Relaxed structures: AlN

The outermost plane of Al on both faces of a (11-20) film of AlN was replaced by Sc, Ga or In. The film has 20 atoms in its cell. They relaxed, at the in-plane lattice that an earlier step gave it.

A (11-20) film of AlN, about 8 Å thick, relaxed in PBE (VASP):
20
Lattice="5.0244 0 0 0 5.4249 0 0 0 19.2635" pbc="T T F"
N 3.157 0.906 6.516
N 0.645 4.519 6.516
Al 4.935 0.734 6.701
Al 2.423 4.691 6.701
Al 2.535 1.82 8.022
Al 0.023 3.605 8.022
N 0.62 1.81 8.057
N 3.133 3.615 8.057
Al 0.013 0.895 9.632
N 3.115 0.923 9.632
N 0.603 4.502 9.632
Al 2.525 4.53 9.632
N 0.62 1.81 11.206
Al 2.535 1.82 11.242
Al 0.023 3.605 11.242
N 3.133 3.615 11.206
Al 4.935 0.734 12.562
Al 2.423 4.691 12.562
N 3.157 0.906 12.747
N 0.645 4.519 12.747

A (11-20) film of AlN, about 8 Å thick, with Sc for the outermost Al, relaxed in PBE (VASP):
20
Lattice="5.0244 0 0 0 5.4249 0 0 0 19.2434" pbc="T T F"
Sc 0.099 1.003 6.294
Sc 2.612 4.422 6.294
N 3.005 0.997 6.364
N 0.492 4.428 6.364
Al 2.525 1.788 8.039
Al 0.013 3.637 8.039
N 0.605 1.829 8.092
N 3.117 3.596 8.092
N 3.113 0.891 9.622
Al 5.02 0.906 9.622
N 0.6 4.534 9.622
Al 2.508 4.519 9.622
N 0.605 1.829 11.152
Al 2.525 1.788 11.204
Al 0.013 3.637 11.204
N 3.117 3.596 11.152
Sc 0.099 1.003 12.95
N 3.005 0.997 12.879
N 0.492 4.428 12.879
Sc 2.612 4.422 12.95

A (11-20) film of AlN, about 8 Å thick, with Ga for the outermost Al, relaxed in PBE (VASP):
20
Lattice="5.0244 0 0 0 5.4249 0 0 0 19.2434" pbc="T T F"
N 3.104 0.973 6.446
N 0.592 4.452 6.446
Ga 4.932 0.758 6.627
Ga 2.419 4.666 6.627
Al 2.545 1.82 8.023
Al 0.033 3.605 8.023
N 0.649 1.825 8.075
N 3.161 3.6 8.075
Al 0.027 0.893 9.622
N 3.139 0.914 9.622
N 0.626 4.511 9.622
Al 2.54 4.532 9.622
N 0.649 1.825 11.169
Al 2.545 1.82 11.221
Al 0.033 3.605 11.221
N 3.161 3.6 11.169
Ga 4.932 0.758 12.616
Ga 2.419 4.666 12.616
N 3.104 0.973 12.798
N 0.592 4.452 12.798

A (11-20) film of AlN, about 8 Å thick, with In for the outermost Al, relaxed in PBE (VASP):
20
Lattice="5.0244 0 0 0 5.4249 0 0 0 19.2434" pbc="T T F"
In 0.041 0.998 6.281
N 2.917 1.127 6.282
N 0.405 4.298 6.282
In 2.553 4.427 6.281
Al 2.554 1.796 8.047
Al 0.042 3.629 8.047
N 0.676 1.867 8.135
N 3.188 3.557 8.135
Al 0.036 0.909 9.622
N 3.163 0.875 9.622
N 0.65 4.55 9.622
Al 2.548 4.516 9.622
N 0.676 1.867 11.108
N 3.188 3.557 11.108
Al 2.554 1.796 11.196
Al 0.042 3.629 11.196
In 0.041 0.998 12.963
N 2.917 1.127 12.962
N 0.405 4.298 12.962
In 2.553 4.427 12.963
